Relaxed structures: Hg3SSeTe

In Hg3SSeTe, one S atom in 5 was replaced by P, Cl or As. All runs used one cell of 30 atoms, in which the atoms and the lattice relaxed.

Hg3SSeTe (Imm2), relaxed in SG4 (VASP):
{"group": "Imm2", "cell": {"a": 4.369, "b": 4.37, "c": 18.569}, "sites": [["Hg", "2a", 0, 0, 0.3278], ["Hg", "2a", 0, 0, 0.6796], ["Hg", "2a", 0, 0, 0.9925], ["S", "2b", 0, 0.5, 0.2541], ["Se", "2b", 0, 0.5, 0.9101], ["Te", "2b", 0, 0.5, 0.586]]}

Hg3SSeTe (Imm2), relaxed in r2SCAN+D3(BJ)-ATM (our DFT code):
{"group": "Imm2", "cell": {"a": 4.39, "b": 4.392, "c": 18.569}, "sites": [["Hg", "2b", 0, 0.5, 0.3279], ["Hg", "2b", 0, 0.5, 0.6798], ["Hg", "2b", 0, 0.5, 0.9922], ["S", "2a", 0, 0, 0.2543], ["Se", "2a", 0, 0, 0.9099], ["Te", "2a", 0, 0, 0.586]]}

Hg3SSeTe (Imm2), relaxed in r2SCAN0 (our DFT code):
{"group": "Imm2", "cell": {"a": 4.393, "b": 4.394, "c": 18.343}, "sites": [["Hg", "2a", 0, 0, 0.0073], ["Hg", "2a", 0, 0, 0.321], ["Hg", "2a", 0, 0, 0.6718], ["S", "2b", 0, 0.5, 0.2457], ["Se", "2b", 0, 0.5, 0.5901], ["Te", "2b", 0, 0.5, 0.9141]]}

Hg3SSeTe (started in Imm2), relaxed in HSE06 (our DFT code):
{"group": "C2", "cell": {"a": 6.234, "b": 18.599, "c": 4.405, "beta": 134.93}, "sites": [["Hg", "2b", 0, 0.0075, 0.5], ["Hg", "2b", 0, 0.321, 0.5], ["Hg", "2b", 0, 0.6719, 0.5], ["S", "2a", 0, 0.2458, 0], ["Se", "2a", 0, 0.5898, 0], ["Te", "2a", 0, 0.914, 0]]}

P substituting for S in Hg3SSeTe (Imm2), 1 in 5, spin-polarized, relaxed in r2SCAN (our DFT code):
30
Lattice="-8.8014 4.4064 0 -4.4006 -8.8126 0 -6.601 -2.2031 9.3023" pbc="T T T"
Te -4.444 -6.673 1.602
Te -8.762 -6.632 1.606
Te -4.44 -2.181 1.606
Te -8.758 -2.139 1.602
Te -8.801 2.203 1.584
Hg -10.989 -6.544 3.318
Hg -11.002 -2.203 3.29
Hg -11.014 2.138 3.318
Hg -6.599 -6.548 3.486
Hg -6.603 -2.264 3.486
S -15.424 -4.441 4.703
P -6.601 -4.406 4.737
S -6.58 0.035 4.703
S -11.037 -4.383 4.751
S -10.966 -0.023 4.751
Hg -8.751 -4.411 5.959
Hg -13.252 0.005 5.959
Hg -8.801 -8.813 6.146
Hg -13.265 -4.412 6.129
Hg -8.738 0.005 6.129
Se -17.545 -6.633 7.63
Se -8.859 -6.586 7.63
Se -13.199 -2.184 7.617
Se -8.805 -2.222 7.617
Se -13.202 -6.609 7.652
Hg -15.435 -2.18 9.085
Hg -11.002 -2.203 9.131
Hg -6.569 -2.227 9.085
Hg -15.388 -6.585 9.239
Hg -11.016 -6.633 9.239

P substituting for S in Hg3SSeTe (Imm2), 1 in 5, spin-polarized, relaxed in PBEsol (our DFT code):
30
Lattice="-8.7145 4.3641 0 -4.3536 -8.7208 0 -6.5341 -2.1784 9.2376" pbc="T T T"
Te -8.673 -6.559 1.594
Te -4.396 -6.601 1.591
Te -4.393 -2.159 1.594
Te -8.67 -2.117 1.591
Te -8.714 2.184 1.576
Hg -10.877 -6.485 3.3
Hg -10.891 -2.177 3.274
Hg -10.905 2.131 3.3
Hg -6.531 -6.483 3.446
Hg -6.536 -2.235 3.446
S -15.266 -4.387 4.672
P -6.533 -4.359 4.702
S -10.92 -4.336 4.712
S -10.861 -0.018 4.712
S -6.515 0.033 4.672
Hg -8.665 -4.361 5.934
Hg -13.116 0.008 5.934
Hg -8.71 -8.719 6.099
Hg -13.119 -4.36 6.077
Hg -8.662 0.006 6.077
Se -17.368 -6.559 7.578
Se -13.067 -6.537 7.596
Se -8.766 -6.515 7.578
Se -13.066 -2.158 7.567
Se -8.715 -2.196 7.567
Hg -15.278 -2.153 9.031
Hg -6.504 -2.2 9.031
Hg -10.891 -2.177 9.071
Hg -10.905 -6.561 9.167
Hg -15.23 -6.514 9.167

P substituting for S in Hg3SSeTe (Imm2), 1 in 5, spin-polarized, relaxed in r2SCAN+D3(BJ)-ATM (our DFT code):
30
Lattice="-8.7644 4.388 0 -4.382 -8.7757 0 -6.5732 -2.1938 9.2573" pbc="T T T"
Te -4.427 -6.653 1.595
Te -8.722 -6.606 1.599
Te -4.424 -2.17 1.599
Te -8.72 -2.122 1.595
Te -8.764 2.194 1.576
Hg -10.941 -6.512 3.302
Hg -10.955 -2.194 3.275
Hg -10.969 2.124 3.302
Hg -6.569 -6.522 3.473
Hg -6.577 -2.254 3.473
S -15.361 -4.425 4.678
S -10.993 -4.363 4.732
P -6.573 -4.388 4.718
S -10.918 -0.025 4.732
S -6.55 0.038 4.678
Hg -8.721 -4.394 5.927
Hg -13.19 0.007 5.927
Hg -8.764 -8.776 6.117
Hg -13.215 -4.394 6.1
Hg -8.696 0.006 6.1
Se -17.464 -6.606 7.592
Se -13.146 -6.582 7.616
Se -8.829 -6.557 7.592
Se -13.143 -2.173 7.578
Se -8.767 -2.215 7.578
Hg -15.373 -2.166 9.034
Hg -6.538 -2.221 9.034
Hg -10.955 -2.194 9.084
Hg -15.32 -6.555 9.201
Hg -10.973 -6.608 9.201

P substituting for S in Hg3SSeTe (Imm2), 1 in 5, spin-polarized, relaxed in r2SCAN0 (our DFT code):
30
Lattice="-8.7017 4.3662 0 -4.3337 -8.6981 0 -6.5177 -2.166 9.3091" pbc="T T T"
Te -4.353 -6.582 1.597
Te -8.663 -6.545 1.599
Te -8.675 -2.103 1.597
Te -4.365 -2.14 1.599
Te -8.698 2.19 1.579
Hg -10.849 -6.445 3.327
Hg -10.865 -2.159 3.332
Hg -10.881 2.127 3.327
Hg -6.503 -6.417 3.426
Hg -6.525 -2.267 3.426
S -15.222 -4.353 4.691
P -6.514 -4.342 4.737
S -6.508 0.035 4.691
S -10.888 -4.318 4.766
S -10.843 0 4.766
Hg -8.599 -4.344 6.02
Hg -13.132 0.026 6.02
Hg -8.681 -8.691 6.112
Hg -13.102 -4.344 6.123
Hg -8.629 0.025 6.123
Se -17.321 -6.505 7.64
Se -8.743 -6.512 7.64
Se -13.035 -2.154 7.636
Se -8.695 -2.164 7.636
Se -13.032 -6.508 7.67
Hg -10.865 -2.159 9.131
Hg -6.483 -2.18 9.105
Hg -15.247 -2.138 9.105
Hg -15.2 -6.492 9.245
Hg -10.864 -6.525 9.245

P substituting for S in Hg3SSeTe (Imm2), 1 in 5, spin-polarized, relaxed in HSE06 (our DFT code):
30
Lattice="-8.7403 4.3825 0 -4.361 -8.7469 0 -6.5506 -2.1822 9.3957" pbc="T T T"
Te -8.712 -6.583 1.611
Te -4.38 -6.613 1.612
Te -4.385 -2.157 1.611
Te -8.717 -2.127 1.612
Te -8.738 2.195 1.595
Hg -10.907 -6.5 3.361
Hg -6.543 -6.454 3.449
Hg -6.554 -2.286 3.449
Hg -10.919 -2.179 3.359
Hg -10.931 2.143 3.361
S -15.297 -4.384 4.738
S -6.541 0.027 4.738
S -10.939 -4.352 4.8
P -6.549 -4.37 4.779
S -10.899 -0.005 4.8
Hg -8.641 -4.373 6.086
Hg -13.197 0.016 6.086
Hg -8.729 -8.743 6.173
Hg -13.154 -4.375 6.175
Hg -8.683 0.017 6.175
Se -17.417 -6.551 7.716
Se -13.099 -6.552 7.739
Se -8.782 -6.553 7.716
Se -13.097 -2.178 7.708
Se -8.741 -2.179 7.708
Hg -15.313 -2.165 9.2
Hg -10.919 -2.179 9.224
Hg -6.525 -2.192 9.2
Hg -10.919 -6.566 9.322
Hg -15.28 -6.537 9.322

Cl substituting for S in Hg3SSeTe (Imm2), 1 in 5, relaxed in r2SCAN (our DFT code):
30
Lattice="-8.8562 4.5156 0 -4.4257 -9.0265 0 -6.641 -2.2555 9.2664" pbc="T T T"
Te -8.925 -6.733 1.547
Te -4.356 -2.292 1.547
Te -4.359 -6.733 1.558
Te -8.922 -2.292 1.558
Te -8.856 2.259 1.569
Hg -6.649 -7.126 3.073
Hg -6.632 -1.899 3.073
Hg -11.11 -6.795 3.385
Hg -11.069 -2.255 3.442
Hg -11.027 2.286 3.385
S -15.486 -4.524 4.734
S -11.075 -4.53 4.667
Cl -6.64 -4.512 4.686
S -11.062 0.021 4.667
S -6.651 0.015 4.734
Hg -8.853 -9.026 6.081
Hg -13.234 -4.461 6.1
Hg -8.903 -0.048 6.1
Hg -9.096 -4.512 6.314
Hg -13.041 0.003 6.314
Se -13.281 -6.768 7.502
Se -8.852 -6.801 7.589
Se -17.711 -6.735 7.589
Se -13.303 -2.264 7.615
Se -8.835 -2.245 7.615
Hg -15.428 -6.752 9.079
Hg -11.135 -6.783 9.079
Hg -15.525 -2.263 9.188
Hg -11.069 -2.255 9.185
Hg -6.612 -2.246 9.188

Cl substituting for S in Hg3SSeTe (Imm2), 1 in 5, relaxed in PBEsol (our DFT code):
30
Lattice="-8.7994 4.4399 0 -4.3997 -8.8797 0 -6.5996 -2.2199 9.2137" pbc="T T T"
Te -8.851 -6.626 1.556
Te -4.348 -6.618 1.554
Te -8.851 -2.261 1.554
Te -4.348 -2.254 1.556
Te -8.799 2.22 1.58
Hg -6.6 -6.981 3.101
Hg -6.599 -1.899 3.101
Hg -11.023 -6.664 3.337
Hg -10.976 2.224 3.337
Hg -10.999 -2.22 3.361
S -11.01 -4.44 4.65
S -10.989 0 4.65
S -15.389 -4.477 4.714
Cl -6.6 -4.44 4.655
S -6.609 0.038 4.714
Hg -8.799 -8.88 6.033
Hg -13.168 -4.421 6.046
Hg -8.83 -0.019 6.046
Hg -9.033 -4.426 6.255
Hg -12.965 -0.013 6.255
Se -13.199 -6.66 7.508
Se -8.776 -6.684 7.552
Se -17.622 -6.636 7.552
Se -13.211 -2.249 7.581
Se -8.788 -2.191 7.581
Hg -15.375 -6.661 9.016
Hg -11.023 -6.658 9.016
Hg -15.407 -2.224 9.127
Hg -10.999 -2.22 9.123
Hg -6.592 -2.216 9.127

Cl substituting for S in Hg3SSeTe (Imm2), 1 in 5, relaxed in SG4 (VASP):
30
Lattice="-8.7775 4.4715 0 -4.3833 -8.9324 0 -6.5804 -2.2304 9.2325" pbc="T T T"
Te -8.841 -6.668 1.548
Te -4.321 -6.651 1.542
Te -8.838 -2.278 1.542
Te -4.318 -2.26 1.548
Te -8.776 2.238 1.565
Hg -6.578 -7.036 3.079
Hg -6.58 -1.892 3.079
Hg -11.006 -6.714 3.363
Hg -10.968 -2.228 3.395
Hg -10.931 2.258 3.363
S -10.977 -4.472 4.649
S -10.959 0.015 4.649
S -15.347 -4.482 4.715
Cl -6.579 -4.464 4.661
S -6.589 0.025 4.715
Hg -8.771 -8.93 6.067
Hg -13.122 -4.425 6.068
Hg -8.814 -0.031 6.068
Hg -9.017 -4.453 6.283
Hg -12.919 -0.004 6.283
Se -13.16 -6.694 7.494
Se -17.561 -6.667 7.568
Se -8.758 -6.722 7.568
Se -13.183 -2.253 7.597
Se -8.754 -2.204 7.597
Hg -15.308 -6.704 9.044
Hg -11.012 -6.685 9.044
Hg -10.968 -2.228 9.145
Hg -15.376 -2.238 9.164
Hg -6.56 -2.219 9.164

Cl substituting for S in Hg3SSeTe (Imm2), 1 in 5, relaxed in r2SCAN+D3(BJ)-ATM (our DFT code):
30
Lattice="-8.8168 4.4991 0 -4.4064 -8.9942 0 -6.6116 -2.2475 9.2077" pbc="T T T"
Te -8.893 -6.702 1.538
Te -4.34 -6.695 1.547
Te -8.882 -2.297 1.547
Te -4.329 -2.291 1.538
Te -8.816 2.25 1.561
Hg -6.623 -7.068 3.061
Hg -6.599 -1.925 3.061
Hg -11.065 -6.791 3.374
Hg -11.02 -2.247 3.423
Hg -10.974 2.297 3.374
S -11.021 -4.519 4.631
Cl -6.611 -4.496 4.648
S -11.018 0.026 4.631
S -15.414 -4.49 4.707
S -6.625 -0.003 4.707
Hg -8.814 -8.993 6.038
Hg -13.168 -4.436 6.058
Hg -8.871 -0.057 6.058
Hg -9.056 -4.488 6.274
Hg -12.983 -0.005 6.274
Se -13.223 -6.744 7.439
Se -8.805 -6.775 7.533
Se -17.641 -6.713 7.533
Se -13.246 -2.259 7.575
Se -8.793 -2.235 7.575
Hg -11.082 -6.755 9.003
Hg -15.363 -6.733 9.003
Hg -15.461 -2.263 9.143
Hg -11.02 -2.247 9.139
Hg -6.578 -2.231 9.143

Cl substituting for S in Hg3SSeTe (Imm2), 1 in 5, relaxed in HSE06 (our DFT code):
30
Lattice="-8.9033 4.4848 0 -4.4509 -8.968 0 -6.6771 -2.2416 9.3404" pbc="T T T"
Te -8.947 -6.707 1.571
Te -4.405 -6.734 1.593
Te -4.407 -2.261 1.571
Te -8.949 -2.233 1.593
Te -8.903 2.243 1.613
Hg -6.689 -7.273 3.05
Hg -6.664 -1.694 3.05
Hg -11.142 -6.643 3.357
Hg -11.129 -2.241 3.403
Hg -11.115 2.16 3.357
S -15.579 -4.598 4.782
S -11.131 -4.46 4.753
Cl -6.677 -4.484 4.844
S -11.126 -0.023 4.753
S -6.678 0.116 4.782
Hg -8.902 -8.968 6.143
Hg -13.332 -4.446 6.139
Hg -8.925 -0.037 6.139
Hg -9.084 -4.491 6.323
Hg -13.173 0.009 6.323
Se -13.354 -6.725 7.59
Se -17.777 -6.701 7.684
Se -8.931 -6.75 7.684
Se -13.376 -2.252 7.684
Se -8.881 -2.231 7.684
Hg -11.22 -6.757 9.181
Hg -15.488 -6.694 9.181
Hg -6.635 -2.26 9.213
Hg -15.622 -2.223 9.213
Hg -11.129 -2.241 9.201

As substituting for S in Hg3SSeTe (Imm2), 1 in 5, spin-polarized, relaxed in r2SCAN (our DFT code):
30
Lattice="-8.831 4.4208 0 -4.4157 -8.8421 0 -6.6234 -2.2107 9.3152" pbc="T T T"
Te -8.806 -6.651 1.6
Te -4.457 -6.696 1.596
Te -4.441 -2.191 1.6
Te -8.79 -2.146 1.596
Te -8.831 2.21 1.576
Hg -11.034 -6.547 3.312
Hg -11.039 -2.211 3.278
Hg -11.044 2.125 3.312
Hg -6.63 -6.667 3.46
Hg -6.617 -2.175 3.46
S -15.484 -4.5 4.722
S -11.111 -4.388 4.745
As -6.623 -4.421 4.737
S -10.966 -0.034 4.745
S -6.594 0.078 4.722
Hg -8.863 -4.419 6.003
Hg -13.214 -0.003 6.003
Hg -13.321 -4.429 6.146
Hg -8.757 0.008 6.146
Hg -8.831 -8.842 6.17
Se -17.601 -6.651 7.648
Se -8.893 -6.612 7.648
Se -13.244 -2.205 7.637
Se -8.834 -2.217 7.637
Se -13.247 -6.632 7.666
Hg -15.49 -2.189 9.1
Hg -11.039 -2.211 9.148
Hg -6.588 -2.233 9.1
Hg -11.059 -6.658 9.249
Hg -15.435 -6.606 9.249

As substituting for S in Hg3SSeTe (Imm2), 1 in 5, spin-polarized, relaxed in PBEsol (our DFT code):
30
Lattice="-8.7447 4.3775 0 -4.3714 -8.7532 0 -6.5581 -2.1878 9.2509" pbc="T T T"
Te -8.723 -6.581 1.588
Te -4.409 -6.626 1.586
Te -4.393 -2.171 1.588
Te -8.707 -2.127 1.586
Te -8.745 2.189 1.568
Hg -10.927 -6.49 3.296
Hg -10.93 -2.187 3.266
Hg -10.934 2.115 3.296
Hg -6.564 -6.606 3.415
Hg -6.552 -2.146 3.415
S -15.33 -4.449 4.69
As -6.558 -4.376 4.699
S -10.997 -4.344 4.709
S -10.864 -0.031 4.709
S -6.53 0.074 4.69
Hg -8.778 -4.373 5.98
Hg -13.082 -0.002 5.98
Hg -8.744 -8.753 6.121
Hg -13.18 -4.382 6.094
Hg -8.68 0.007 6.094
Se -17.43 -6.582 7.597
Se -13.116 -6.564 7.611
Se -8.802 -6.546 7.597
Se -13.114 -2.183 7.588
Se -8.746 -2.192 7.588
Hg -15.335 -2.167 9.046
Hg -6.526 -2.208 9.046
Hg -10.93 -2.187 9.09
Hg -10.95 -6.589 9.178
Hg -15.282 -6.539 9.178

As substituting for S in Hg3SSeTe (Imm2), 1 in 5, spin-polarized, relaxed in r2SCAN+D3(BJ)-ATM (our DFT code):
30
Lattice="-8.7941 4.4022 0 -4.3974 -8.8052 0 -6.5958 -2.2015 9.2697" pbc="T T T"
Te -4.439 -6.674 1.588
Te -8.769 -6.625 1.593
Te -4.423 -2.18 1.593
Te -8.752 -2.132 1.588
Te -8.794 2.201 1.569
Hg -10.988 -6.512 3.298
Hg -10.993 -2.202 3.262
Hg -10.997 2.109 3.298
Hg -6.601 -6.641 3.444
Hg -6.591 -2.165 3.444
S -15.422 -4.485 4.698
S -11.069 -4.366 4.725
As -6.596 -4.403 4.715
S -10.917 -0.037 4.725
S -6.563 0.082 4.698
Hg -8.83 -4.403 5.973
Hg -13.156 0 5.973
Hg -8.795 -8.805 6.141
Hg -13.273 -4.411 6.115
Hg -8.713 0.007 6.115
Se -17.522 -6.625 7.611
Se -13.192 -6.604 7.628
Se -8.862 -6.583 7.611
Se -13.19 -2.194 7.598
Se -8.796 -2.209 7.598
Hg -15.427 -2.176 9.05
Hg -6.558 -2.228 9.05
Hg -10.993 -2.202 9.1
Hg -15.366 -6.577 9.21
Hg -11.017 -6.631 9.21

As substituting for S in Hg3SSeTe (Imm2), 1 in 5, spin-polarized, relaxed in HSE06 (our DFT code):
30
Lattice="-8.802 4.4082 0 -4.4041 -8.8225 0 -6.6031 -2.2072 9.3446" pbc="T T T"
Te -4.427 -6.669 1.6
Te -8.792 -6.638 1.598
Te -8.781 -2.156 1.6
Te -4.415 -2.187 1.598
Te -8.803 2.203 1.583
Hg -11.003 -6.55 3.328
Hg -11.005 -2.208 3.312
Hg -11.007 2.133 3.328
Hg -6.61 -6.641 3.427
Hg -6.597 -2.184 3.427
S -15.429 -4.479 4.734
As -6.604 -4.412 4.739
S -6.58 0.063 4.734
S -11.065 -4.39 4.759
S -10.944 -0.027 4.759
Hg -8.818 -4.414 6.054
Hg -13.192 -0.003 6.054
Hg -8.806 -8.824 6.174
Hg -13.267 -4.423 6.159
Hg -8.742 0.006 6.159
Se -17.56 -6.628 7.68
Se -13.207 -6.62 7.696
Se -8.854 -6.611 7.68
Se -13.202 -2.212 7.67
Se -8.808 -2.204 7.67
Hg -15.431 -2.195 9.149
Hg -6.579 -2.221 9.149
Hg -11.005 -2.208 9.181
Hg -15.397 -6.601 9.265
Hg -11.017 -6.638 9.265
